Relaxed structures: In5Ga2Te5Se2

In In5Ga2Te5Se2, one In atom in 15 (site 4 of 5) was replaced by Al or Bi. All runs used one cell of 42 atoms, in which the atoms and the lattice relaxed.

In5Ga2Te5Se2 (Cm), relaxed in r2SCAN:
{"group": "Cm", "cell": {"a": 7.393, "b": 4.274, "c": 24.473, "beta": 95.82}, "sites": [["Ga", "2a", 0.0756, 0.5, 0.728], ["Ga", "2a", 0.2114, 0.5, 0.1336], ["In", "2a", 0.1433, 0, 0.4306], ["In", "2a", 0.2855, 0, 0.8545], ["In", "2a", 0.3609, 0.5, 0.5841], ["In", "2a", 0.4257, 0, 0.2772], ["In", "2a", 0.4967, 0.5, 0.9905], ["Se", "2a", 0.1416, 0.5, 0.9238], ["Se", "2a", 0.4322, 0.5, 0.794], ["Te", "2a", 0.0012, 0.5, 0.5043], ["Te", "2a", 0.0683, 0, 0.2048], ["Te", "2a", 0.2181, 0, 0.6551], ["Te", "2a", 0.2849, 0.5, 0.3553], ["Te", "2a", 0.3545, 0, 0.0642]]}

In5Ga2Te5Se2 (Cm), relaxed in PBEsol:
{"group": "Cm", "cell": {"a": 7.311, "b": 4.223, "c": 24.147, "beta": 95.79}, "sites": [["Ga", "2a", 0.2887, 0, 0.8666], ["Ga", "2a", 0.424, 0, 0.271], ["In", "2a", 0.0035, 0, 0.0106], ["In", "2a", 0.0741, 0.5, 0.7226], ["In", "2a", 0.1387, 0, 0.415], ["In", "2a", 0.2151, 0.5, 0.1461], ["In", "2a", 0.3563, 0.5, 0.5688], ["Se", "2a", 0.0695, 0, 0.2097], ["Se", "2a", 0.3585, 0, 0.0764], ["Te", "2a", 0.145, 0.5, 0.9347], ["Te", "2a", 0.2152, 0, 0.6453], ["Te", "2a", 0.2812, 0.5, 0.3422], ["Te", "2a", 0.4324, 0.5, 0.7977], ["Te", "2a", 0.4979, 0, 0.4932]]}

Al substituting for In (site 4 of 5) in In5Ga2Te5Se2 (Cm), 1 in 15, relaxed in r2SCAN:
42
Lattice="6.3915 -3.6857 0.0026 -6.3915 -3.6857 0.0026 0 2.4739 -24.3208" pbc="T T T"
In 0 -4.898 -24.077
In -2.129 -1.214 -24.075
In 2.129 -1.214 -24.075
Se 0 -2.451 -22.472
Se -4.268 -2.445 -22.473
Se 4.268 -2.445 -22.473
In -2.139 -3.671 -20.763
In 2.139 -3.671 -20.763
In 0 0.002 -20.765
Se 0 -4.905 -19.205
Se -2.129 -1.22 -19.219
Se 2.129 -1.22 -19.219
Ga 0 -2.459 -17.718
Ga -4.276 -2.434 -17.719
Ga 4.276 -2.434 -17.719
Te -2.009 -3.742 -15.783
Te 2.009 -3.742 -15.783
Te 0 0.155 -15.785
Al 0 -4.9 -14.185
In -2.13 -1.215 -14.2
In 2.13 -1.215 -14.2
Te 0 -2.548 -12.41
Te -4.348 -2.395 -12.41
Te 4.348 -2.395 -12.41
In -2.142 -3.671 -10.496
In 2.142 -3.671 -10.496
In 0 -0.005 -10.502
Te 0 -4.905 -8.691
Te -2.13 -1.22 -8.689
Te 2.13 -1.22 -8.689
In 0 -2.456 -6.766
In -4.265 -2.449 -6.765
In 4.265 -2.449 -6.765
Te -2.131 -3.681 -4.967
Te 2.131 -3.681 -4.967
Te 0 0.003 -4.971
Ga 0 -4.916 -3.264
Ga -2.129 -1.227 -3.266
Ga 2.129 -1.227 -3.266
Te -4.258 -2.457 -1.548
Te 0 -2.457 -1.548
Te 4.258 -2.457 -1.548

Al substituting for In (site 4 of 5) in In5Ga2Te5Se2 (Cm), 1 in 15, relaxed in PBEsol:
42
Lattice="6.3175 -3.6473 -0.0002 -6.3175 -3.6473 -0.0002 0 2.4297 -23.9735" pbc="T T T"
In 0 -4.865 -23.711
In -2.105 -1.218 -23.706
In 2.105 -1.218 -23.706
Se -4.215 -2.433 -22.132
Se 0 -2.436 -22.131
Se 4.215 -2.433 -22.132
In -2.101 -3.65 -20.446
In 2.101 -3.65 -20.446
In 0 0.005 -20.445
Se 0 -4.861 -18.866
Se -2.106 -1.216 -18.873
Se 2.106 -1.216 -18.873
Ga -4.199 -2.435 -17.457
Ga 0 -2.412 -17.456
Ga 4.199 -2.435 -17.457
Te -1.99 -3.709 -15.647
Te 1.99 -3.709 -15.647
Te 0 0.138 -15.649
Al 0 -4.861 -14.011
In -2.105 -1.213 -14.028
In 2.105 -1.213 -14.028
Te 0 -2.539 -12.282
Te -4.305 -2.379 -12.283
Te 4.305 -2.379 -12.283
In -2.126 -3.64 -10.375
In 2.126 -3.64 -10.375
In 0 -0.027 -10.376
Te 0 -4.867 -8.568
Te -2.106 -1.22 -8.551
Te 2.106 -1.22 -8.551
In -4.219 -2.431 -6.678
In 0 -2.443 -6.679
In 4.219 -2.431 -6.678
Te -2.107 -3.651 -4.86
Te 2.107 -3.651 -4.86
Te 0 -0.007 -4.859
Ga 0 -4.869 -3.21
Ga -2.105 -1.219 -3.208
Ga 2.105 -1.219 -3.208
Te -4.209 -2.432 -1.559
Te 0 -2.432 -1.56
Te 4.209 -2.432 -1.559

Bi substituting for In (site 4 of 5) in In5Ga2Te5Se2 (Cm), 1 in 15, relaxed in r2SCAN:
42
Lattice="6.4197 -3.7088 -0.0037 -6.4197 -3.7088 -0.0037 0 2.448 -24.421" pbc="T T T"
In 0 -4.972 -24.206
In -2.138 -1.262 -24.201
In 2.138 -1.262 -24.201
Se -4.279 -2.503 -22.603
Se 0 -2.487 -22.6
Se 4.279 -2.503 -22.603
In -2.148 -3.724 -20.903
In 2.148 -3.724 -20.903
In 0 -0.03 -20.902
Se 0 -4.97 -19.416
Se -2.135 -1.253 -19.434
Se 2.135 -1.253 -19.434
Ga -4.302 -2.476 -17.838
Ga 0 -2.494 -17.835
Ga 4.302 -2.476 -17.838
Te -2.183 -3.696 -16.072
Te 2.183 -3.696 -16.072
Te 0 -0.064 -16.064
Bi 0 -4.956 -14.318
In -2.143 -1.249 -14.241
In 2.143 -1.249 -14.241
Te -4.257 -2.497 -12.284
Te 0 -2.461 -12.287
Te 4.257 -2.497 -12.284
In -2.129 -3.726 -10.475
In 2.129 -3.726 -10.475
In 0 0 -10.473
Te 0 -4.956 -8.621
Te -2.139 -1.247 -8.612
Te 2.139 -1.247 -8.612
In -4.272 -2.485 -6.751
In 0 -2.472 -6.751
In 4.272 -2.485 -6.751
Te -2.134 -3.719 -4.96
Te 2.134 -3.719 -4.96
Te 0 0 -4.958
Ga 0 -4.95 -3.26
Ga -2.141 -1.244 -3.27
Ga 2.141 -1.244 -3.27
Te -4.274 -2.475 -1.552
Te 0 -2.475 -1.554
Te 4.274 -2.475 -1.552

Bi substituting for In (site 4 of 5) in In5Ga2Te5Se2 (Cm), 1 in 15, relaxed in PBEsol:
42
Lattice="6.3468 -3.6695 -0.0047 -6.3468 -3.6695 -0.0047 0 2.4152 -24.0882" pbc="T T T"
In 0 -4.924 -23.857
In -2.114 -1.255 -23.849
In 2.114 -1.255 -23.849
Se -4.23 -2.476 -22.295
Se 0 -2.472 -22.291
Se 4.23 -2.476 -22.295
In -2.124 -3.688 -20.61
In 2.124 -3.688 -20.61
In 0 -0.033 -20.606
Se 0 -4.913 -19.077
Se -2.116 -1.244 -19.094
Se 2.116 -1.244 -19.094
Ga -4.249 -2.457 -17.622
Ga 0 -2.478 -17.621
Ga 4.249 -2.457 -17.622
Te -2.156 -3.661 -15.909
Te 2.156 -3.661 -15.909
Te 0 -0.062 -15.903
Bi 0 -4.909 -14.127
In -2.117 -1.239 -14.08
In 2.117 -1.239 -14.08
Te -4.201 -2.478 -12.153
Te 4.201 -2.478 -12.153
Te 0 -2.43 -12.156
In -2.101 -3.692 -10.34
In 2.101 -3.692 -10.34
In 0 0 -10.339
Te 0 -4.908 -8.491
Te -2.114 -1.237 -8.488
Te 2.114 -1.237 -8.488
In -4.223 -2.463 -6.657
In 0 -2.45 -6.655
In 4.223 -2.463 -6.657
Te -2.112 -3.683 -4.846
Te 2.112 -3.683 -4.846
Te 0 -0.006 -4.844
Ga 0 -4.9 -3.204
Ga -2.115 -1.233 -3.213
Ga 2.115 -1.233 -3.213
Te -4.226 -2.45 -1.568
Te 0 -2.449 -1.569
Te 4.226 -2.45 -1.568
